Relaxed structures: Ca6Mg2CN

Hydrostatic pressure was applied to Ca6Mg2CN. The atoms and the lattice relaxed at each pressure.

Ca6Mg2CN (P4/mmm), relaxed in r2SCAN (our DFT code):
{"group": "P4/mmm", "cell": {"a": 5.091, "c": 10.135}, "sites": [["C", "1c", 0.5, 0.5, 0], ["Ca", "2e", 0, 0.5, 0.5], ["Ca", "2f", 0, 0.5, 0], ["Ca", "2h", 0.5, 0.5, 0.2564], ["Mg", "2g", 0, 0, 0.2487], ["N", "1d", 0.5, 0.5, 0.5]]}

Ca6Mg2CN (P4/mmm), relaxed in PBEsol (our DFT code):
{"group": "P4/mmm", "cell": {"a": 5.036, "c": 10.031}, "sites": [["C", "1c", 0.5, 0.5, 0], ["Ca", "2e", 0, 0.5, 0.5], ["Ca", "2f", 0, 0.5, 0], ["Ca", "2h", 0.5, 0.5, 0.2555], ["Mg", "2g", 0, 0, 0.2489], ["N", "1d", 0.5, 0.5, 0.5]]}

Ca6Mg2CN (P4/mmm), relaxed in optPBE-vdW (VASP):
{"group": "P4/mmm", "cell": {"a": 5.092, "c": 10.143}, "sites": [["C", "1c", 0.5, 0.5, 0], ["Ca", "2e", 0, 0.5, 0.5], ["Ca", "2f", 0, 0.5, 0], ["Ca", "2h", 0.5, 0.5, 0.2555], ["Mg", "2g", 0, 0, 0.2496], ["N", "1d", 0.5, 0.5, 0.5]]}

Ca6Mg2CN (P4/mmm), relaxed in BLYP (VASP):
{"group": "P4/mmm", "cell": {"a": 5.132, "c": 10.222}, "sites": [["C", "1c", 0.5, 0.5, 0], ["Ca", "2e", 0, 0.5, 0.5], ["Ca", "2f", 0, 0.5, 0], ["Ca", "2h", 0.5, 0.5, 0.2553], ["Mg", "2g", 0, 0, 0.2511], ["N", "1d", 0.5, 0.5, 0.5]]}

Ca6Mg2CN (P4/mmm), relaxed in HSE06 (our DFT code):
{"group": "P4/mmm", "cell": {"a": 5.1, "c": 10.156}, "sites": [["C", "1c", 0.5, 0.5, 0], ["Ca", "2e", 0, 0.5, 0.5], ["Ca", "2f", 0, 0.5, 0], ["Ca", "2h", 0.5, 0.5, 0.2558], ["Mg", "2g", 0, 0, 0.2491], ["N", "1d", 0.5, 0.5, 0.5]]}

Ca6Mg2CN (P4/mmm), at 0.5 GPa, relaxed in r2SCAN (our DFT code):
{"group": "P4/mmm", "cell": {"a": 5.071, "c": 10.097}, "sites": [["C", "1c", 0.5, 0.5, 0], ["Ca", "2e", 0, 0.5, 0.5], ["Ca", "2f", 0, 0.5, 0], ["Ca", "2h", 0.5, 0.5, 0.2563], ["Mg", "2g", 0, 0, 0.2486], ["N", "1d", 0.5, 0.5, 0.5]]}

Ca6Mg2CN (P4/mmm), at 0.5 GPa, relaxed in PBEsol (our DFT code):
{"group": "P4/mmm", "cell": {"a": 5.016, "c": 9.993}, "sites": [["C", "1c", 0.5, 0.5, 0], ["Ca", "2e", 0, 0.5, 0.5], ["Ca", "2f", 0, 0.5, 0], ["Ca", "2h", 0.5, 0.5, 0.2554], ["Mg", "2g", 0, 0, 0.2488], ["N", "1d", 0.5, 0.5, 0.5]]}

Ca6Mg2CN (P4/mmm), at 0.5 GPa, relaxed in optPBE-vdW (VASP):
{"group": "P4/mmm", "cell": {"a": 5.071, "c": 10.103}, "sites": [["C", "1c", 0.5, 0.5, 0], ["Ca", "2e", 0, 0.5, 0.5], ["Ca", "2f", 0, 0.5, 0], ["Ca", "2h", 0.5, 0.5, 0.2555], ["Mg", "2g", 0, 0, 0.2494], ["N", "1d", 0.5, 0.5, 0.5]]}

Ca6Mg2CN (P4/mmm), at 0.5 GPa, relaxed in BLYP (VASP):
{"group": "P4/mmm", "cell": {"a": 5.11, "c": 10.179}, "sites": [["C", "1c", 0.5, 0.5, 0], ["Ca", "2e", 0, 0.5, 0.5], ["Ca", "2f", 0, 0.5, 0], ["Ca", "2h", 0.5, 0.5, 0.2552], ["Mg", "2g", 0, 0, 0.251], ["N", "1d", 0.5, 0.5, 0.5]]}

Ca6Mg2CN (P4/mmm), at 0.5 GPa, relaxed in HSE06 (our DFT code):
{"group": "P4/mmm", "cell": {"a": 5.079, "c": 10.117}, "sites": [["C", "1c", 0.5, 0.5, 0], ["Ca", "2e", 0, 0.5, 0.5], ["Ca", "2f", 0, 0.5, 0], ["Ca", "2h", 0.5, 0.5, 0.2557], ["Mg", "2g", 0, 0, 0.2489], ["N", "1d", 0.5, 0.5, 0.5]]}

Ca6Mg2CN (P4/mmm), at 1 GPa, relaxed in r2SCAN (our DFT code):
{"group": "P4/mmm", "cell": {"a": 5.052, "c": 10.06}, "sites": [["C", "1c", 0.5, 0.5, 0], ["Ca", "2e", 0, 0.5, 0.5], ["Ca", "2f", 0, 0.5, 0], ["Ca", "2h", 0.5, 0.5, 0.2562], ["Mg", "2g", 0, 0, 0.2485], ["N", "1d", 0.5, 0.5, 0.5]]}

Ca6Mg2CN (P4/mmm), at 1 GPa, relaxed in PBEsol (our DFT code):
{"group": "P4/mmm", "cell": {"a": 4.997, "c": 9.957}, "sites": [["C", "1c", 0.5, 0.5, 0], ["Ca", "2e", 0, 0.5, 0.5], ["Ca", "2f", 0, 0.5, 0], ["Ca", "2h", 0.5, 0.5, 0.2554], ["Mg", "2g", 0, 0, 0.2487], ["N", "1d", 0.5, 0.5, 0.5]]}

Ca6Mg2CN (P4/mmm), at 1 GPa, relaxed in optPBE-vdW (VASP):
{"group": "P4/mmm", "cell": {"a": 5.052, "c": 10.065}, "sites": [["C", "1c", 0.5, 0.5, 0], ["Ca", "2e", 0, 0.5, 0.5], ["Ca", "2f", 0, 0.5, 0], ["Ca", "2h", 0.5, 0.5, 0.2554], ["Mg", "2g", 0, 0, 0.2493], ["N", "1d", 0.5, 0.5, 0.5]]}

Ca6Mg2CN (P4/mmm), at 1 GPa, relaxed in BLYP (VASP):
{"group": "P4/mmm", "cell": {"a": 5.088, "c": 10.138}, "sites": [["C", "1c", 0.5, 0.5, 0], ["Ca", "2e", 0, 0.5, 0.5], ["Ca", "2f", 0, 0.5, 0], ["Ca", "2h", 0.5, 0.5, 0.2551], ["Mg", "2g", 0, 0, 0.2508], ["N", "1d", 0.5, 0.5, 0.5]]}

Ca6Mg2CN (P4/mmm), at 1 GPa, relaxed in HSE06 (our DFT code):
{"group": "P4/mmm", "cell": {"a": 5.06, "c": 10.079}, "sites": [["C", "1c", 0.5, 0.5, 0], ["Ca", "2e", 0, 0.5, 0.5], ["Ca", "2f", 0, 0.5, 0], ["Ca", "2h", 0.5, 0.5, 0.2556], ["Mg", "2g", 0, 0, 0.2488], ["N", "1d", 0.5, 0.5, 0.5]]}

Ca6Mg2CN (P4/mmm), at 2 GPa, relaxed in r2SCAN (our DFT code):
{"group": "P4/mmm", "cell": {"a": 5.015, "c": 9.991}, "sites": [["C", "1c", 0.5, 0.5, 0], ["Ca", "2e", 0, 0.5, 0.5], ["Ca", "2f", 0, 0.5, 0], ["Ca", "2h", 0.5, 0.5, 0.2561], ["Mg", "2g", 0, 0, 0.2483], ["N", "1d", 0.5, 0.5, 0.5]]}

Ca6Mg2CN (P4/mmm), at 2 GPa, relaxed in PBEsol (our DFT code):
{"group": "P4/mmm", "cell": {"a": 4.962, "c": 9.889}, "sites": [["C", "1c", 0.5, 0.5, 0], ["Ca", "2e", 0, 0.5, 0.5], ["Ca", "2f", 0, 0.5, 0], ["Ca", "2h", 0.5, 0.5, 0.2552], ["Mg", "2g", 0, 0, 0.2486], ["N", "1d", 0.5, 0.5, 0.5]]}

Ca6Mg2CN (P4/mmm), at 2 GPa, relaxed in optPBE-vdW (VASP):
{"group": "P4/mmm", "cell": {"a": 5.014, "c": 9.994}, "sites": [["C", "1c", 0.5, 0.5, 0], ["Ca", "2e", 0, 0.5, 0.5], ["Ca", "2f", 0, 0.5, 0], ["Ca", "2h", 0.5, 0.5, 0.2552], ["Mg", "2g", 0, 0, 0.2492], ["N", "1d", 0.5, 0.5, 0.5]]}

Ca6Mg2CN (P4/mmm), at 2 GPa, relaxed in BLYP (VASP):
{"group": "P4/mmm", "cell": {"a": 5.049, "c": 10.063}, "sites": [["C", "1c", 0.5, 0.5, 0], ["Ca", "2e", 0, 0.5, 0.5], ["Ca", "2f", 0, 0.5, 0], ["Ca", "2h", 0.5, 0.5, 0.2549], ["Mg", "2g", 0, 0, 0.2506], ["N", "1d", 0.5, 0.5, 0.5]]}

Ca6Mg2CN (P4/mmm), at 2 GPa, relaxed in HSE06 (our DFT code):
{"group": "P4/mmm", "cell": {"a": 5.023, "c": 10.009}, "sites": [["C", "1c", 0.5, 0.5, 0], ["Ca", "2e", 0, 0.5, 0.5], ["Ca", "2f", 0, 0.5, 0], ["Ca", "2h", 0.5, 0.5, 0.2555], ["Mg", "2g", 0, 0, 0.2486], ["N", "1d", 0.5, 0.5, 0.5]]}
